Relaxed structures: GeGa2Sb2Te7

In GeGa2Sb2Te7, every Te atom was replaced by S or Se. Each began in the structure of GeGa2Sb2Te7, and the atoms and the lattice relaxed within its symmetry.

GeGa2Sb2Te7 (P3m1), relaxed in r2SCAN+rVV10:
{"group": "P3m1", "cell": {"a": 4.15, "c": 23.578}, "sites": [["Ga", "1b", "1/3", "2/3", 0.4166], ["Ga", "1c", "2/3", "1/3", 0.8434], ["Ge", "1a", 0, 0, 0.9941], ["Sb", "1b", "1/3", "2/3", 0.1539], ["Sb", "1c", "2/3", "1/3", 0.5801], ["Te", "1a", 0, 0, 0.2281], ["Te", "1a", 0, 0, 0.4946], ["Te", "1a", 0, 0, 0.7864], ["Te", "1b", "1/3", "2/3", 0.6545], ["Te", "1b", "1/3", "2/3", 0.923], ["Te", "1c", "2/3", "1/3", 0.0663], ["Te", "1c", "2/3", "1/3", 0.3591]]}

GeGa2Sb2S7 (P3m1), unstable to distortion according to a learned potential, relaxed in rVV10:
{"group": "P3m1", "cell": {"a": 3.8, "c": 21.17}, "sites": [["Ga", "1b", "1/3", "2/3", 0.415], ["Ga", "1c", "2/3", "1/3", 0.8381], ["Ge", "1a", 0, 0, 0.9931], ["S", "1a", 0, 0, 0.2305], ["S", "1a", 0, 0, 0.4927], ["S", "1a", 0, 0, 0.7867], ["S", "1b", "1/3", "2/3", 0.6532], ["S", "1b", "1/3", "2/3", 0.9181], ["S", "1c", "2/3", "1/3", 0.0678], ["S", "1c", "2/3", "1/3", 0.3632], ["Sb", "1b", "1/3", "2/3", 0.1594], ["Sb", "1c", "2/3", "1/3", 0.5823]]}

GeGa2Sb2Se7 (P3m1), unstable to distortion according to a learned potential, relaxed in rVV10:
{"group": "P3m1", "cell": {"a": 3.982, "c": 22.0}, "sites": [["Ga", "1b", "1/3", "2/3", 0.4148], ["Ga", "1c", "2/3", "1/3", 0.8379], ["Ge", "1a", 0, 0, 0.9938], ["Sb", "1b", "1/3", "2/3", 0.1597], ["Sb", "1c", "2/3", "1/3", 0.5826], ["Se", "1a", 0, 0, 0.233], ["Se", "1a", 0, 0, 0.4932], ["Se", "1a", 0, 0, 0.7828], ["Se", "1b", "1/3", "2/3", 0.656], ["Se", "1b", "1/3", "2/3", 0.9186], ["Se", "1c", "2/3", "1/3", 0.0683], ["Se", "1c", "2/3", "1/3", 0.3592]]}
